Relaxed structures: Ga3N2P

In Ga3N2P, every P atom was replaced by As or Sb. Each began in the structure of Ga3N2P, and the atoms and the lattice relaxed within its symmetry.

Ga3N2As (P63mc), relaxed in PBEsol (VASP):
{"group": "P6_3mc", "cell": {"a": 3.42, "c": 17.355}, "sites": [["As", "2b", "1/3", "2/3", 0.7875], ["Ga", "2b", "1/3", "2/3", 0.0011], ["Ga", "2b", "1/3", "2/3", 0.3573], ["Ga", "2b", "1/3", "2/3", 0.6453], ["N", "2b", "1/3", "2/3", 0.1143], ["N", "2b", "1/3", "2/3", 0.4694]]}

Ga3N2Sb (P63mc), unstable to distortion according to a learned potential, relaxed in PBEsol (VASP):
{"group": "P6_3mc", "cell": {"a": 3.156, "c": 22.291}, "sites": [["Ga", "2b", "1/3", "2/3", 0.0129], ["Ga", "2b", "1/3", "2/3", 0.3944], ["Ga", "2b", "1/3", "2/3", 0.6306], ["N", "2b", "1/3", "2/3", 0.1005], ["N", "2b", "1/3", "2/3", 0.4841], ["Sb", "2b", "1/3", "2/3", 0.7525]]}

Ga3N2As (P63mc), held on the lattice of Ga3N2P, relaxed in PBEsol (VASP):
{"group": "P6_3mc", "cell": {"a": 3.384, "c": 16.925}, "sites": [["As", "2b", "1/3", "2/3", 0.7868], ["Ga", "2b", "1/3", "2/3", 0.0007], ["Ga", "2b", "1/3", "2/3", 0.3571], ["Ga", "2b", "1/3", "2/3", 0.6449], ["N", "2b", "1/3", "2/3", 0.1151], ["N", "2b", "1/3", "2/3", 0.4704]]}
